Relaxed structures: InGa5N6

Biaxial strain was applied to InGa5N6 in the (001) plane. Positive strain is tensile. Indices refer to the conventional cell of the ordered crystal (Cm). The atoms and the rest of the lattice relaxed, so that the only stress is the imposed one.

InGa5N6 (Cm), relaxed in PBEsol (Quantum ESPRESSO):
{"group": "Cm", "cell": {"a": 11.955, "b": 3.233, "c": 7.719, "beta": 105.26}, "sites": [["Ga", "2a", 0.0573, 0.5, 0.1149], ["Ga", "2a", 0.1142, 0.5, 0.718], ["Ga", "2a", 0.2203, 0, 0.439], ["Ga", "2a", 0.2754, 0, 0.0614], ["Ga", "2a", 0.4459, 0.5, 0.3841], ["In", "2a", 0.3907, 0.5, 0.778], ["N", "2a", 0.0232, 0, 0.6419], ["N", "2a", 0.0712, 0, 0.261], ["N", "2a", 0.1795, 0.5, 0.9834], ["N", "2a", 0.2297, 0.5, 0.5821], ["N", "2a", 0.3483, 0, 0.3215], ["N", "2a", 0.4044, 0, 0.9546]]}

InGa5N6 (Cm), +1.5% biaxial strain in the (001) plane, relaxed in PBEsol (Quantum ESPRESSO):
{"group": "Cm", "cell": {"a": 12.134, "b": 3.282, "c": 7.635, "beta": 105.5}, "sites": [["Ga", "2a", 0.0572, 0.5, 0.1143], ["Ga", "2a", 0.1139, 0.5, 0.7174], ["Ga", "2a", 0.2198, 0, 0.4386], ["Ga", "2a", 0.2756, 0, 0.0608], ["Ga", "2a", 0.4457, 0.5, 0.3836], ["In", "2a", 0.3904, 0.5, 0.7771], ["N", "2a", 0.0242, 0, 0.6441], ["N", "2a", 0.0705, 0, 0.2598], ["N", "2a", 0.1807, 0.5, 0.9856], ["N", "2a", 0.2289, 0.5, 0.5812], ["N", "2a", 0.3491, 0, 0.324], ["N", "2a", 0.404, 0, 0.9535]]}

InGa5N6 (Cm), +3% biaxial strain in the (001) plane, relaxed in PBEsol (Quantum ESPRESSO):
{"group": "Cm", "cell": {"a": 12.314, "b": 3.33, "c": 7.554, "beta": 105.75}, "sites": [["Ga", "2a", 0.057, 0.5, 0.1137], ["Ga", "2a", 0.1137, 0.5, 0.7169], ["Ga", "2a", 0.2195, 0, 0.4381], ["Ga", "2a", 0.2757, 0, 0.0602], ["Ga", "2a", 0.4456, 0.5, 0.3831], ["In", "2a", 0.3901, 0.5, 0.7762], ["N", "2a", 0.025, 0, 0.6463], ["N", "2a", 0.0699, 0, 0.2586], ["N", "2a", 0.1818, 0.5, 0.9878], ["N", "2a", 0.2282, 0.5, 0.5803], ["N", "2a", 0.3498, 0, 0.3264], ["N", "2a", 0.4037, 0, 0.9524]]}

InGa5N6 (Cm), +4.5% biaxial strain in the (001) plane, relaxed in PBEsol (Quantum ESPRESSO):
{"group": "Cm", "cell": {"a": 12.493, "b": 3.379, "c": 7.468, "beta": 106.04}, "sites": [["Ga", "2a", 0.0568, 0.5, 0.113], ["Ga", "2a", 0.1135, 0.5, 0.7165], ["Ga", "2a", 0.2191, 0, 0.4376], ["Ga", "2a", 0.2759, 0, 0.0598], ["Ga", "2a", 0.4456, 0.5, 0.3827], ["In", "2a", 0.3898, 0.5, 0.7753], ["N", "2a", 0.0258, 0, 0.6486], ["N", "2a", 0.0693, 0, 0.2571], ["N", "2a", 0.1828, 0.5, 0.9901], ["N", "2a", 0.2274, 0.5, 0.5792], ["N", "2a", 0.3506, 0, 0.329], ["N", "2a", 0.4033, 0, 0.9511]]}

InGa5N6 (Cm), +4.5% biaxial strain in the (001) plane, other dimensions held, relaxed in PBEsol (Quantum ESPRESSO):
{"group": "Cm", "cell": {"a": 12.493, "b": 3.379, "c": 7.744, "beta": 105.91}, "sites": [["Ga", "2a", 0.0569, 0.5, 0.114], ["Ga", "2a", 0.1139, 0.5, 0.7169], ["Ga", "2a", 0.2194, 0, 0.4383], ["Ga", "2a", 0.2763, 0, 0.0605], ["Ga", "2a", 0.4458, 0.5, 0.3842], ["In", "2a", 0.3903, 0.5, 0.7774], ["N", "2a", 0.0242, 0, 0.6455], ["N", "2a", 0.0701, 0, 0.2592], ["N", "2a", 0.1814, 0.5, 0.9866], ["N", "2a", 0.2285, 0.5, 0.581], ["N", "2a", 0.3492, 0, 0.3246], ["N", "2a", 0.404, 0, 0.952]]}
